Computed properties of Cr2NCl (P3m1)

This crystal was modelled from Co2NCl (P3m1; itself made from ZnO by substitution) by replacing Co by Cr.

PBEsol: plane-wave DFT (VASP), gave the structure
PET-OMat-S: machine-learned potential, relaxed for itself

Computing times, on virtual CPUs of a shared server
Method | k-points | One run
PBEsol (VASP) | 13×13×6 | 2 min on 1 CPU
PET-OMat-S | n/a | under 1 s on 1 CPU
One run is the wall time to compute the 4-atom cell from scratch, at fixed geometry with those k-points, plus any analysis of its bands, orbitals and charges, which differs between methods.

The density of states is a broadened average over interpolated bands, and can be 20% or more from the value at the Fermi level itself. The properties listed below are for a state without spin. A further run found that under PBEsol a magnetic state lies lower, so the missing moment comes from the set-up and isn't that functional's prediction. The Fermi velocity is from interpolated bands, which at times puts it 10 to 20% too low.

The crystal is trigonal (P3m1). Its primitive cell in POSCAR format:
Cr2NCl
1.0
3.1355 0 0
-1.5678 2.7154 0
0 0 5.7491
N Cl Cr
1 1 2
Direct
0.6667 0.3333 0.4156
0 0 0.8361
0 0 0.4149
0.6667 0.3333 0.094

At 0 K, PET-OMat-S finds it unstable, with imaginary vibration in a supercell of 16 atoms (down to 44i cm⁻¹).

Property | Method and value
Formation energy (eV/atom) | PBEsol gives −0.430, PET-OMat-S gives −0.398
Volume per atom (Å³) | PBEsol gives 12.24, PET-OMat-S gives 14.11
Bulk modulus (GPa) | PET-OMat-S gives 62
Density of states at E_F (states/eV per atom) | PBEsol gives 1.07
Mean Fermi velocity (10⁵ m/s) | PBEsol gives 1.4

It has no band gap in PBEsol, and the states at the Fermi level are mainly Cr d.